Relaxed structures from a DFT study of Ir on In's site in ZnInGaO4 (R3m)

They can include metastable forms and reference structures, such as a clean host or a free molecule. Learned potentials proposed many of the starting structures, and made any amorphous part.

A periodic cell (Ga9In8IrO36Zn9, charge +3, net moment 3 μB), relaxed in HSE06:
63
Lattice="-4.966 -8.6013 0 4.966 -8.6013 0 -1.6553 -4.7785 8.5883" pbc="T T T"
Zn -3.29 -5.71 0.026
Zn -1.666 -2.898 0.029
Zn 0.023 -11.482 0.093
O 0.012 -15.26 0.476
O -3.291 -9.569 0.502
O 3.29 -9.584 0.477
O -1.664 -12.434 0.553
O 1.681 -12.44 0.611
O 0.004 -9.546 0.552
O -1.664 -6.684 0.584
O 1.659 -6.693 0.554
O -0.009 -3.819 0.584
O -0.005 -17.199 2.374
Ga 0 -15.314 2.417
Ga -3.329 -9.546 2.426
Ga 3.331 -9.544 2.418
Ga -1.65 -12.423 2.512
O 0.002 -11.469 2.482
Ga 0.002 -9.562 2.512
Ga -1.665 -6.701 2.549
Ga 1.673 -6.7 2.527
Ga 0.005 -3.808 2.549
O -1.618 -14.359 2.58
O 1.618 -14.363 2.608
Ga 1.653 -12.422 2.554
O -3.307 -11.431 2.593
O 3.316 -11.422 2.605
O -1.685 -8.622 2.592
O 1.694 -8.622 2.582
O 0.008 -5.738 2.592
O -1.425 -18.021 4.544
O -0.005 -15.559 4.544
O -3.266 -15.316 4.535
O -4.964 -12.379 4.541
O -1.637 -12.417 4.466
O 1.642 -12.415 4.484
O 0.003 -9.576 4.467
O -3.537 -9.426 4.537
O -1.692 -6.714 4.541
In -1.664 -14.309 5.506
In 1.663 -14.313 5.51
In -3.285 -11.483 5.497
In -0.004 -11.466 5.526
In 3.296 -11.485 5.511
In -1.629 -8.615 5.498
In 1.629 -8.607 5.505
Ir -0.005 -17.199 5.588
In 0.004 -5.735 5.58
O -0.004 -13.434 6.531
O 1.7 -10.481 6.531
O -1.431 -16.375 6.587
O -3.295 -13.364 6.585
O -1.704 -10.484 6.557
O -4.955 -10.257 6.569
O -3.526 -7.781 6.569
O -0.004 -7.665 6.585
O -1.666 -4.771 6.578
Zn -0.012 -13.378 8.534
Zn 1.647 -10.504 8.534
Zn -1.651 -4.781 8.549
Zn -3.301 -13.369 8.56
Zn -1.662 -10.509 8.585
Zn -0.005 -7.66 8.56

A periodic cell (Ga9In8IrO36Zn9, charge +2, net moment 2 μB), relaxed in HSE06:
63
Lattice="-4.966 -8.6013 0 4.966 -8.6013 0 -1.6553 -4.7785 8.5883" pbc="T T T"
Zn 1.67 -14.301 0.003
Zn 0.022 -11.48 0.027
O 0.017 -15.266 0.482
O -3.294 -9.568 0.529
O 3.294 -9.579 0.507
O -1.655 -12.436 0.555
O 1.673 -12.434 0.605
O 0.002 -9.552 0.556
O -1.67 -6.675 0.576
O 1.659 -6.695 0.564
O -0.01 -3.813 0.576
O -0.004 -17.204 2.395
Ga 0.003 -15.324 2.429
Ga -1.643 -12.43 2.515
Ga 1.649 -12.428 2.548
O 0.002 -11.469 2.502
Ga 0.001 -9.562 2.521
Ga -3.324 -9.547 2.471
Ga 3.325 -9.548 2.463
Ga -1.663 -6.691 2.547
Ga 1.668 -6.695 2.534
Ga 0.003 -3.805 2.542
O -1.612 -14.364 2.567
O 1.615 -14.366 2.594
O -3.299 -11.446 2.574
O 3.31 -11.438 2.591
O -1.673 -8.61 2.565
O 1.681 -8.616 2.564
O 0.005 -5.727 2.563
O -1.514 -18.041 4.528
O -0.002 -15.563 4.549
O -3.287 -15.287 4.515
O -4.96 -12.371 4.532
O -1.638 -12.44 4.471
O 1.641 -12.439 4.484
O -0.002 -9.569 4.478
O -3.455 -9.441 4.523
O -1.667 -6.687 4.52
In -1.672 -14.333 5.538
In 1.675 -14.337 5.54
In -3.277 -11.471 5.497
In -0.004 -11.474 5.53
In 3.286 -11.469 5.499
In -1.642 -8.604 5.524
In 1.647 -8.604 5.518
Ir -0.001 -17.204 5.558
In 0.005 -5.726 5.567
O -0.003 -13.439 6.546
O -4.958 -10.249 6.543
O -1.518 -16.355 6.571
O -3.304 -13.354 6.596
O -1.685 -10.513 6.575
O 1.676 -10.513 6.551
O -3.436 -7.755 6.56
O 0.003 -7.653 6.591
O -1.655 -4.757 6.586
Zn -0.008 -13.382 8.546
Zn 1.647 -10.511 8.539
Zn 1.639 -16.267 8.579
Zn -3.306 -13.369 8.573
Zn -1.659 -10.506 8.584
Zn 0.001 -7.655 8.566
Zn -1.651 -4.788 8.559

A periodic cell (Ga9In8IrO36Zn9, charge +1, net moment 1 μB), relaxed in HSE06:
63
Lattice="-4.966 -8.6013 0 4.966 -8.6013 0 -1.6553 -4.7785 8.5883" pbc="T T T"
Zn -0.007 -5.731 0.002
O 0.017 -15.269 0.522
O -3.29 -9.569 0.548
O 3.3 -9.584 0.522
O -1.653 -12.43 0.554
O 1.665 -12.431 0.588
O 0.006 -9.557 0.554
O -1.681 -6.679 0.565
O 1.661 -6.694 0.565
O -0.022 -3.806 0.565
O 0.006 -17.205 2.408
Ga 0.004 -15.315 2.492
Ga -1.647 -12.429 2.52
Ga 1.651 -12.421 2.538
O 0.001 -11.468 2.507
Ga -3.316 -9.553 2.511
Ga 0.009 -9.562 2.52
Ga 3.333 -9.548 2.492
Ga -1.666 -6.69 2.535
Ga 1.662 -6.694 2.534
O -0.004 -5.731 2.52
Ga -0.005 -3.813 2.535
O -1.627 -14.352 2.552
O 1.63 -14.347 2.586
O -3.306 -11.461 2.553
O 3.308 -11.44 2.584
O -1.658 -8.608 2.552
O 1.683 -8.617 2.552
O -1.515 -18.04 4.525
O -0.032 -15.472 4.525
O -3.319 -15.286 4.492
O -4.973 -12.41 4.505
O -1.643 -12.431 4.478
O 1.652 -12.421 4.485
O 0.012 -9.564 4.478
O -3.415 -9.497 4.513
O -1.67 -6.691 4.506
Ir 0.006 -17.206 5.527
In -1.661 -14.343 5.538
In 1.654 -14.337 5.524
In -3.295 -11.465 5.52
In 0.002 -11.469 5.549
In 3.312 -11.465 5.524
In -1.65 -8.616 5.521
In 1.659 -8.592 5.538
In -0.003 -5.732 5.566
O -4.935 -10.339 6.538
O -3.445 -7.758 6.538
O -1.548 -16.308 6.558
O -3.306 -13.366 6.599
O 0.011 -13.408 6.571
O -1.657 -10.511 6.596
O 1.686 -10.506 6.572
O -0.008 -7.655 6.599
O -1.664 -4.772 6.599
Zn 0 -19.084 8.552
Zn -1.638 -16.257 8.572
Zn 1.63 -16.263 8.553
Zn -6.613 -13.385 8.583
Zn -3.306 -13.374 8.577
Zn 0.001 -13.383 8.557
Zn 1.658 -10.513 8.558
Zn -0.003 -7.652 8.577

A periodic cell (Ga9In8IrO36Zn9), relaxed in HSE06:
63
Lattice="-4.966 -8.6013 0 4.966 -8.6013 0 -1.6553 -4.7785 8.5883" pbc="T T T"
Zn -0.002 -17.202 0.005
O 0.015 -15.269 0.546
O 3.298 -9.581 0.546
O -1.647 -12.421 0.555
O 1.663 -12.429 0.581
O -3.297 -9.565 0.555
O 0.001 -9.566 0.555
O -1.675 -6.687 0.559
O 1.662 -6.695 0.564
O -0.012 -3.808 0.56
O 0.001 -17.202 2.418
Ga 0.006 -15.307 2.531
O -1.639 -14.34 2.533
Ga -1.648 -12.423 2.524
Ga 1.658 -12.425 2.537
O -3.306 -11.46 2.535
O 0.005 -11.471 2.516
Ga 0.003 -9.564 2.524
Ga 3.327 -9.554 2.532
Ga -3.323 -9.549 2.533
O -1.66 -8.609 2.535
O 1.668 -8.613 2.535
Ga -1.659 -6.69 2.53
Ga 1.661 -6.693 2.53
O 0.002 -5.735 2.493
Ga -0.001 -3.818 2.53
O 1.647 -14.342 2.559
O 3.312 -11.457 2.559
O -1.562 -18.102 4.512
O -0.002 -15.398 4.51
O -3.316 -15.288 4.478
O -4.961 -12.435 4.483
O -1.652 -12.423 4.479
O 1.655 -12.424 4.488
O 0 -9.56 4.479
O -3.401 -9.505 4.511
O -1.643 -6.688 4.483
Ir 0.003 -17.201 5.546
In 1.65 -14.35 5.534
In -1.646 -14.349 5.532
In -3.314 -11.456 5.536
In 3.321 -11.456 5.535
In -1.667 -8.604 5.536
In 1.672 -8.602 5.532
In 0 -11.468 5.554
In 0 -5.734 5.56
O -4.962 -10.427 6.548
O -3.381 -7.69 6.549
O -1.579 -16.29 6.552
O -3.303 -13.377 6.598
O -0.001 -13.385 6.591
O -1.659 -10.509 6.602
O 1.66 -10.507 6.592
O 0.002 -7.652 6.598
O -1.66 -4.775 6.605
Zn -0.002 -19.089 8.532
Zn -1.632 -16.261 8.545
Zn 1.633 -16.258 8.533
Zn -3.311 -13.381 8.574
Zn 0.002 -13.387 8.568
Zn -1.66 -10.51 8.587
Zn 1.662 -10.512 8.569
Zn 0.001 -7.646 8.574

A periodic cell (Ga9In8IrO36Zn9, charge +4), relaxed in HSE06:
63
Lattice="-4.966 -8.6013 0 4.966 -8.6013 0 -1.6553 -4.7785 8.5883" pbc="T T T"
Zn -1.664 -8.581 0.006
Zn 0.011 -11.473 0.08
Zn -3.231 -5.693 0.116
O 0.031 -15.26 0.329
O -1.667 -12.45 0.548
O -3.309 -9.57 0.543
O 3.307 -9.572 0.465
O 1.683 -12.412 0.613
O -0.004 -9.542 0.556
O -1.629 -6.676 0.609
O 1.667 -6.696 0.557
O -0.006 -3.818 0.589
Ga -0.008 -15.303 2.2
O -0.026 -17.161 2.415
Ga 3.32 -9.544 2.379
O 1.587 -14.392 2.538
Ga -1.642 -12.446 2.498
Ga 1.632 -12.43 2.547
O -0.009 -11.467 2.492
Ga -0.009 -9.558 2.518
Ga -3.334 -9.541 2.47
Ga 1.687 -6.694 2.531
Ga 0.006 -3.796 2.533
O -1.578 -14.391 2.564
O -3.296 -11.44 2.631
O 3.303 -11.415 2.647
O -1.689 -8.616 2.591
O 1.698 -8.62 2.597
Ga -1.654 -6.698 2.571
O 0.028 -5.717 2.643
O -3.238 -15.287 4.54
O -1.622 -12.489 4.459
O 1.598 -12.506 4.465
O -0.013 -9.573 4.473
O -1.699 -6.683 4.527
O -1.458 -18.028 4.611
O 0.032 -15.764 4.605
O -4.972 -12.308 4.568
O -3.514 -9.442 4.551
In -3.231 -11.488 5.411
In 3.215 -11.521 5.406
In -0.018 -11.488 5.485
In -1.647 -8.607 5.522
In 1.612 -8.602 5.511
In 0.009 -5.725 5.548
Ir -0.028 -17.208 5.598
In -1.732 -14.304 5.634
In 1.711 -14.341 5.626
O -0.013 -13.497 6.529
O -1.707 -10.523 6.548
O 1.69 -10.534 6.491
O -1.51 -16.367 6.59
O -3.342 -13.315 6.608
O -3.441 -7.732 6.569
O -0.008 -7.647 6.583
O -1.636 -4.745 6.561
O -4.864 -9.995 6.676
Zn 1.617 -10.498 8.474
Zn -1.627 -4.812 8.505
Zn -0.022 -13.378 8.551
Zn -1.646 -10.509 8.573
Zn -3.309 -7.675 8.575
Zn -0.003 -7.653 8.561

A periodic cell (Ga9In8IrO36Zn9, charge +4, net moment 4 μB), relaxed in HSE06:
63
Lattice="-4.966 -8.6013 0 4.966 -8.6013 0 -1.6553 -4.7785 8.5883" pbc="T T T"
Zn -3.291 -5.704 0.024
Zn -1.672 -2.9 0.027
Zn 0.023 -11.484 0.095
O 0.019 -15.262 0.474
O -1.667 -12.426 0.54
O -3.286 -9.571 0.5
O 3.294 -9.588 0.475
O -0.004 -9.547 0.537
O 1.664 -6.697 0.544
O 1.679 -12.439 0.601
O -1.665 -6.686 0.575
O -0.008 -3.816 0.575
O 0.004 -17.205 2.339
Ga 0.002 -15.315 2.444
Ga 3.333 -9.546 2.448
Ga -1.65 -12.423 2.531
O 0.001 -11.468 2.454
Ga 0.001 -9.563 2.533
Ga -3.328 -9.547 2.483
Ga 1.675 -6.701 2.533
O -1.616 -14.355 2.555
O 1.623 -14.361 2.591
Ga 1.654 -12.423 2.563
O -3.305 -11.431 2.57
O 3.317 -11.427 2.586
O -1.683 -8.625 2.566
O 1.69 -8.627 2.555
Ga -1.663 -6.7 2.56
O 0.009 -5.739 2.576
Ga 0.005 -3.81 2.561
O -1.427 -18.02 4.536
O -0.006 -15.559 4.536
O -3.262 -15.319 4.531
O -4.961 -12.381 4.542
O -1.638 -12.417 4.47
O 1.643 -12.416 4.486
O 0.001 -9.574 4.471
O -3.532 -9.428 4.54
O -1.689 -6.717 4.542
In -1.662 -14.309 5.509
In 1.662 -14.315 5.511
In -3.284 -11.483 5.51
In -0.003 -11.466 5.537
In 3.297 -11.483 5.514
In -1.629 -8.616 5.514
In 1.629 -8.608 5.51
Ir -0.006 -17.198 5.588
In 0.007 -5.738 5.579
O -0.002 -13.436 6.54
O 1.703 -10.481 6.54
O -1.423 -16.379 6.586
O -3.296 -13.368 6.596
O -1.702 -10.486 6.565
O -4.957 -10.25 6.568
O -3.533 -7.782 6.569
O -0.002 -7.661 6.596
O -1.663 -4.774 6.593
Zn -0.014 -13.371 8.532
Zn 3.29 -13.366 8.548
Zn 1.642 -10.503 8.534
Zn -3.301 -13.349 8.558
Zn -1.663 -10.508 8.584
Zn -0.018 -7.669 8.559

A periodic cell (Ga9In8IrO36Zn9, charge +3, net moment 3 μB), relaxed in DD-RSH-CAM:
63
Lattice="-4.966 -8.6013 0 4.966 -8.6013 0 -1.6553 -4.7785 8.5883" pbc="T T T"
Zn -3.29 -5.707 0.041
Zn -0.006 -5.731 0.002
Zn -1.669 -2.899 0.043
Zn 0.024 -11.483 0.113
O 0.012 -15.261 0.487
O -3.292 -9.568 0.51
O 3.291 -9.583 0.488
O -1.663 -12.435 0.566
O 1.68 -12.44 0.629
O 0.005 -9.545 0.566
O -1.663 -6.683 0.596
O 1.66 -6.694 0.565
O -0.009 -3.82 0.596
O -0.004 -17.199 2.372
Ga -0.002 -15.317 2.415
Ga -3.332 -9.544 2.424
Ga 3.333 -9.542 2.417
Ga -1.651 -12.424 2.515
O 0 -11.468 2.487
Ga 0.002 -9.561 2.515
Ga 1.674 -6.7 2.529
O -1.616 -14.36 2.58
O 1.617 -14.365 2.606
Ga 1.652 -12.422 2.558
O -3.307 -11.429 2.591
O 3.317 -11.42 2.603
O -1.687 -8.623 2.59
O 1.696 -8.623 2.582
Ga -1.665 -6.702 2.553
O 0.008 -5.738 2.595
Ga 0.006 -3.808 2.553
O -1.417 -18.017 4.546
O -0.004 -15.568 4.547
O -3.263 -15.318 4.535
O -4.964 -12.377 4.54
O -1.64 -12.417 4.463
O 1.645 -12.417 4.479
O 0.001 -9.573 4.463
O -3.544 -9.422 4.54
O -1.694 -6.715 4.541
In -1.664 -14.307 5.498
In 1.664 -14.31 5.504
In -3.284 -11.486 5.492
In -0.003 -11.466 5.514
In 3.293 -11.487 5.505
In -1.627 -8.615 5.493
In 1.627 -8.608 5.496
Ir -0.007 -17.198 5.588
In 0.004 -5.736 5.574
O -0.004 -13.433 6.515
O -1.703 -10.485 6.539
O 1.699 -10.481 6.515
O -1.417 -16.383 6.574
O -3.294 -13.365 6.574
O -4.956 -10.243 6.557
O -3.539 -7.787 6.557
O -0.003 -7.666 6.574
O -1.666 -4.771 6.566
Zn -0.012 -13.379 8.535
Zn 1.648 -10.503 8.536
Zn -3.3 -13.369 8.564
Zn -0.004 -7.66 8.563
Zn -1.651 -4.781 8.55

A periodic cell (Ga9In8IrO36Zn9, charge +2, net moment 2 μB), relaxed in DD-RSH-CAM:
63
Lattice="-4.966 -8.6013 0 4.966 -8.6013 0 -1.6553 -4.7785 8.5883" pbc="T T T"
Zn 1.671 -14.299 0.028
Zn 0.02 -11.48 0.04
Zn 3.295 -11.489 0
Zn -0.002 -5.729 0.002
O 0.017 -15.27 0.485
O -3.295 -9.568 0.54
O 3.295 -9.578 0.521
O -1.655 -12.441 0.567
O 1.671 -12.431 0.615
O 0.002 -9.554 0.565
O -1.668 -6.672 0.587
O 1.66 -6.693 0.574
O -0.009 -3.814 0.585
O -0.002 -17.204 2.401
Ga 0.002 -15.326 2.418
Ga -1.642 -12.433 2.516
Ga 1.647 -12.427 2.55
O 0 -11.467 2.502
Ga 0.001 -9.559 2.523
Ga -3.321 -9.547 2.474
Ga 3.325 -9.546 2.47
Ga 1.669 -6.695 2.536
Ga 0.005 -3.806 2.542
O -1.607 -14.37 2.566
O 1.612 -14.369 2.584
O -3.3 -11.445 2.572
O 3.312 -11.438 2.586
O -1.674 -8.608 2.558
O 1.682 -8.614 2.563
Ga -1.661 -6.692 2.553
O 0.006 -5.726 2.567
O -1.506 -18.043 4.534
O -3.284 -15.286 4.513
O -4.96 -12.363 4.53
O -1.637 -12.445 4.465
O 1.64 -12.443 4.476
O -0.002 -9.565 4.473
O -3.457 -9.444 4.528
O -1.673 -6.687 4.519
O -0.002 -15.585 4.558
In -1.675 -14.332 5.542
In 1.673 -14.336 5.544
In -3.269 -11.473 5.483
In -0.006 -11.473 5.519
In 3.28 -11.473 5.485
In -1.645 -8.608 5.521
In 1.647 -8.602 5.514
Ir 0.001 -17.198 5.553
In 0.005 -5.727 5.557
O -0.003 -13.438 6.536
O 1.676 -10.516 6.536
O -4.957 -10.213 6.53
O -3.444 -7.754 6.549
O -1.514 -16.355 6.556
O -3.309 -13.351 6.588
O -1.685 -10.516 6.562
O 0 -7.654 6.582
O -1.654 -4.758 6.576
Zn 1.647 -10.512 8.537
Zn -3.307 -13.368 8.58
Zn -0.008 -13.382 8.555
Zn 0.002 -7.655 8.571
Zn -1.65 -4.791 8.561

A periodic cell (Ga9In8IrO36Zn9, charge +1, net moment 1 μB), relaxed in DD-RSH-CAM:
63
Lattice="-4.966 -8.6013 0 4.966 -8.6013 0 -1.6553 -4.7785 8.5883" pbc="T T T"
Zn -4.958 -8.606 -0.001
Zn -0.006 -5.731 0.006
O 0.017 -15.269 0.533
O 3.3 -9.583 0.532
O -1.652 -12.43 0.566
O 1.665 -12.43 0.6
O -3.291 -9.568 0.559
O 0.007 -9.557 0.565
O -1.679 -6.68 0.577
O 1.662 -6.694 0.576
O -0.02 -3.807 0.577
O 0.005 -17.205 2.411
Ga 0.004 -15.316 2.495
O -1.627 -14.352 2.55
Ga -1.647 -12.428 2.524
Ga 1.651 -12.421 2.543
O 0.001 -11.468 2.509
Ga -3.318 -9.552 2.513
Ga 0.008 -9.562 2.524
Ga 3.334 -9.547 2.495
O 1.684 -8.617 2.55
Ga -1.665 -6.691 2.54
Ga 1.663 -6.694 2.538
O -0.003 -5.732 2.522
Ga -0.004 -3.813 2.54
O 1.63 -14.348 2.583
O -3.306 -11.46 2.551
O 3.309 -11.44 2.582
O -1.66 -8.608 2.55
O -1.513 -18.043 4.526
O -0.029 -15.472 4.527
O -3.315 -15.289 4.492
O -4.972 -12.409 4.506
O -1.645 -12.431 4.477
O 1.652 -12.422 4.484
O 0.011 -9.562 4.477
O -3.415 -9.496 4.511
O -1.671 -6.693 4.506
Ir 0.006 -17.207 5.521
In -1.661 -14.343 5.531
In 1.654 -14.337 5.517
In -3.296 -11.465 5.513
In 0 -11.468 5.538
In 3.311 -11.465 5.518
In -1.65 -8.615 5.513
In 1.66 -8.592 5.531
In -0.001 -5.733 5.558
O -1.546 -16.309 6.547
O -4.938 -10.336 6.526
O -3.449 -7.757 6.525
O -3.307 -13.367 6.589
O 0.01 -13.407 6.558
O -1.66 -10.509 6.582
O 1.685 -10.506 6.558
O -0.008 -7.654 6.589
O -1.662 -4.773 6.588
Zn 0.002 -19.083 8.559
Zn -1.637 -16.258 8.58
Zn 1.629 -16.264 8.56
Zn -3.307 -13.375 8.581
Zn 0.001 -13.383 8.56
Zn 1.659 -10.512 8.56
Zn -0.002 -7.652 8.581

A periodic cell (Ga9In8IrO36Zn9), relaxed in DD-RSH-CAM:
63
Lattice="-4.966 -8.6013 0 4.966 -8.6013 0 -1.6553 -4.7785 8.5883" pbc="T T T"
Zn -0.001 -17.202 0.01
Zn -0.004 -5.732 0.003
O 0.014 -15.269 0.556
O -1.648 -12.422 0.567
O 1.663 -12.429 0.592
O -3.297 -9.565 0.565
O 0.002 -9.565 0.567
O 3.299 -9.58 0.557
O -1.673 -6.687 0.57
O 1.662 -6.694 0.574
O -0.011 -3.809 0.57
O 0.001 -17.202 2.42
Ga 0.006 -15.307 2.534
O -1.639 -14.34 2.532
Ga -1.648 -12.423 2.528
Ga 1.658 -12.425 2.541
O -3.306 -11.46 2.534
O 0.005 -11.47 2.518
Ga 0.003 -9.564 2.528
Ga 3.328 -9.554 2.534
Ga -3.324 -9.549 2.535
O -1.66 -8.609 2.533
O 1.668 -8.613 2.534
Ga -1.659 -6.691 2.533
Ga 1.662 -6.693 2.534
O 0.002 -5.735 2.495
Ga -0.001 -3.819 2.533
O 1.648 -14.342 2.557
O 3.313 -11.457 2.556
O -1.565 -18.104 4.508
O -0.002 -15.396 4.507
O -3.313 -15.29 4.478
O -4.962 -12.432 4.482
O -1.654 -12.424 4.479
O 1.656 -12.424 4.487
O 0 -9.559 4.479
O -3.399 -9.506 4.506
O -1.646 -6.689 4.482
Ir 0.002 -17.202 5.539
In -1.644 -14.351 5.527
In 1.648 -14.352 5.528
In -3.316 -11.453 5.53
In 0 -11.468 5.547
In 3.322 -11.453 5.529
In -1.671 -8.604 5.53
In 1.675 -8.602 5.527
In 0 -5.734 5.552
O -1.581 -16.289 6.545
O -4.962 -10.429 6.54
O -3.38 -7.689 6.541
O -3.303 -13.377 6.586
O -0.001 -13.385 6.58
O -1.661 -10.509 6.59
O 1.66 -10.507 6.58
O 0.002 -7.652 6.586
O -1.659 -4.775 6.593
Zn -0.001 -19.09 8.538
Zn 1.634 -16.258 8.539
Zn -1.632 -16.261 8.552
Zn -3.31 -13.381 8.577
Zn 0.003 -13.387 8.572
Zn 1.663 -10.512 8.572
Zn 0.001 -7.645 8.577

A periodic cell (Ga9In8IrO36Zn9, charge +4), relaxed in DD-RSH-CAM:
63
Lattice="-4.966 -8.6013 0 4.966 -8.6013 0 -1.6553 -4.7785 8.5883" pbc="T T T"
Zn -1.667 -8.58 0.018
Zn 0.008 -11.471 0.11
Zn -3.224 -5.698 0.198
O 0.03 -15.262 0.334
O 3.303 -9.576 0.466
O -1.667 -12.458 0.554
O 1.685 -12.403 0.627
O -3.31 -9.572 0.556
O -0.004 -9.54 0.569
O -1.612 -6.68 0.628
O 1.673 -6.692 0.568
O -0.016 -3.816 0.606
Ga -0.011 -15.31 2.193
O -0.033 -17.164 2.408
Ga 3.316 -9.545 2.364
O 1.585 -14.395 2.509
Ga -1.643 -12.453 2.498
Ga 1.622 -12.431 2.549
O -0.015 -11.467 2.493
Ga -0.012 -9.556 2.525
Ga -3.338 -9.543 2.477
Ga 1.69 -6.692 2.535
Ga 0.007 -3.799 2.539
O -1.571 -14.399 2.569
O -3.296 -11.446 2.622
O -1.691 -8.617 2.59
O 1.7 -8.619 2.596
Ga -1.645 -6.702 2.582
O 0.033 -5.716 2.639
O 3.293 -11.412 2.668
O -3.241 -15.281 4.545
O -1.621 -12.49 4.451
O 1.574 -12.526 4.458
O -0.015 -9.57 4.469
O -3.516 -9.469 4.55
O -1.697 -6.676 4.523
O -1.455 -18.03 4.626
O 0.109 -15.811 4.602
O -4.973 -12.307 4.568
In -3.219 -11.494 5.382
In 3.192 -11.546 5.358
In -0.027 -11.484 5.482
In -1.661 -8.605 5.509
In 1.599 -8.599 5.502
In 0.001 -5.728 5.542
Ir -0.049 -17.202 5.587
In -1.756 -14.281 5.642
In 1.714 -14.339 5.64
O -0.027 -13.495 6.515
O -1.702 -10.528 6.531
O 1.696 -10.537 6.46
O -1.641 -4.741 6.55
O -1.5 -16.356 6.56
O -3.359 -13.305 6.602
O -3.435 -7.711 6.557
O -0.014 -7.651 6.573
O -4.794 -9.903 6.7
Zn 1.622 -10.504 8.46
Zn -1.625 -4.813 8.507
Zn -0.025 -13.375 8.558
Zn -1.64 -10.509 8.575
Zn -3.311 -7.676 8.568
Zn -0.007 -7.655 8.567

A periodic cell (Ga9In8IrO36Zn9, charge +4, net moment 4 μB), relaxed in DD-RSH-CAM:
63
Lattice="-4.966 -8.6013 0 4.966 -8.6013 0 -1.6553 -4.7785 8.5883" pbc="T T T"
Zn 1.671 -14.293 0.044
Zn 3.282 -11.504 0.047
Zn 0.002 -5.735 0.01
Zn 0.012 -11.476 0.126
O 0.004 -15.243 0.485
O -3.279 -9.577 0.528
O 3.271 -9.585 0.486
O -1.677 -12.422 0.566
O 1.664 -12.43 0.623
O -0.013 -9.54 0.566
O -1.664 -6.653 0.604
O 1.663 -6.696 0.566
O -0.034 -3.834 0.604
O 0.069 -17.242 2.264
Ga 0.016 -15.324 2.419
Ga 3.348 -9.554 2.421
Ga -1.648 -12.432 2.526
O -0.004 -11.465 2.483
Ga 0.01 -9.56 2.526
Ga 1.681 -6.704 2.533
O -1.606 -14.369 2.575
O 1.624 -14.364 2.599
Ga 1.649 -12.42 2.556
O -3.307 -11.435 2.564
O 3.32 -11.427 2.596
Ga -3.297 -9.564 2.616
O -1.682 -8.62 2.561
O 1.709 -8.627 2.577
Ga -1.659 -6.694 2.568
O 0.015 -5.743 2.605
Ga 0.002 -3.817 2.569
O -1.394 -18.011 4.517
O 0.003 -15.59 4.517
O -3.258 -15.321 4.543
O -4.953 -12.373 4.549
O -1.649 -12.413 4.465
O 1.64 -12.415 4.473
O -0.008 -9.568 4.465
O -1.693 -6.727 4.549
O -3.506 -9.444 4.559
In -1.661 -14.302 5.48
In 1.657 -14.314 5.476
In -3.278 -11.488 5.522
In -0.003 -11.466 5.515
In 3.293 -11.479 5.477
In -1.622 -8.618 5.524
In 1.623 -8.612 5.479
Ir -0.011 -17.194 5.593
In 0.004 -5.736 5.563
O -0.005 -13.446 6.509
O 1.71 -10.474 6.509
O -1.406 -16.39 6.56
O -3.298 -13.371 6.595
O -1.691 -10.491 6.559
O -4.964 -10.227 6.553
O -3.555 -7.789 6.554
O 0 -7.659 6.595
O -1.672 -4.768 6.561
Zn -0.029 -13.377 8.53
Zn -3.203 -13.264 8.549
Zn 3.14 -13.282 8.486
Zn 1.636 -10.489 8.53
Zn -0.046 -7.795 8.549

A periodic cell (Ga9In8IrO36Zn9, charge +4, net moment 4 μB), relaxed in HSE06:
63
Lattice="-4.966 -8.6013 0 4.966 -8.6013 0 -1.6553 -4.7785 8.5883" pbc="T T T"
Zn 1.676 -14.3 0.032
Zn 3.29 -11.506 0.035
Zn 0.003 -5.736 0
Zn 0.014 -11.478 0.107
O 0.005 -15.245 0.475
O -1.679 -12.416 0.55
O -3.286 -9.571 0.517
O 3.273 -9.585 0.477
O -0.019 -9.542 0.549
O 1.668 -12.433 0.604
O -1.663 -6.663 0.586
O 1.666 -6.697 0.551
O -0.025 -3.829 0.586
O 0.052 -17.232 2.282
Ga 0.012 -15.313 2.421
Ga 3.337 -9.555 2.424
Ga -1.649 -12.428 2.523
O -0.003 -11.466 2.469
Ga 0.007 -9.56 2.523
Ga 1.68 -6.704 2.524
O -1.61 -14.363 2.58
O 1.627 -14.363 2.597
Ga 1.65 -12.421 2.551
O -3.307 -11.438 2.563
O 3.32 -11.429 2.595
Ga -3.299 -9.563 2.588
O -1.679 -8.619 2.56
O 1.702 -8.627 2.582
Ga -1.656 -6.695 2.561
O 0.016 -5.743 2.602
Ga 0.005 -3.818 2.561
O -1.407 -18.022 4.517
O 0.005 -15.574 4.516
O -3.261 -15.319 4.541
O -4.955 -12.379 4.547
O -1.645 -12.411 4.468
O 1.641 -12.415 4.475
O -0.008 -9.572 4.468
O -1.689 -6.722 4.547
O -3.5 -9.447 4.553
In -1.663 -14.304 5.489
In 1.659 -14.315 5.485
In -3.28 -11.489 5.527
In -0.003 -11.467 5.528
In 3.295 -11.482 5.486
In -1.622 -8.616 5.529
In 1.624 -8.61 5.488
Ir -0.009 -17.195 5.594
In 0.006 -5.737 5.577
O -0.003 -13.447 6.525
O 1.712 -10.475 6.524
O -1.42 -16.382 6.577
O -3.301 -13.373 6.608
O -1.691 -10.491 6.575
O -4.958 -10.246 6.568
O -3.537 -7.784 6.569
O 0 -7.656 6.608
O -1.665 -4.772 6.587
Zn -0.032 -13.377 8.524
Zn 3.173 -13.3 8.507
Zn 1.635 -10.487 8.524
Zn -3.248 -13.295 8.558
Zn -0.041 -7.74 8.558
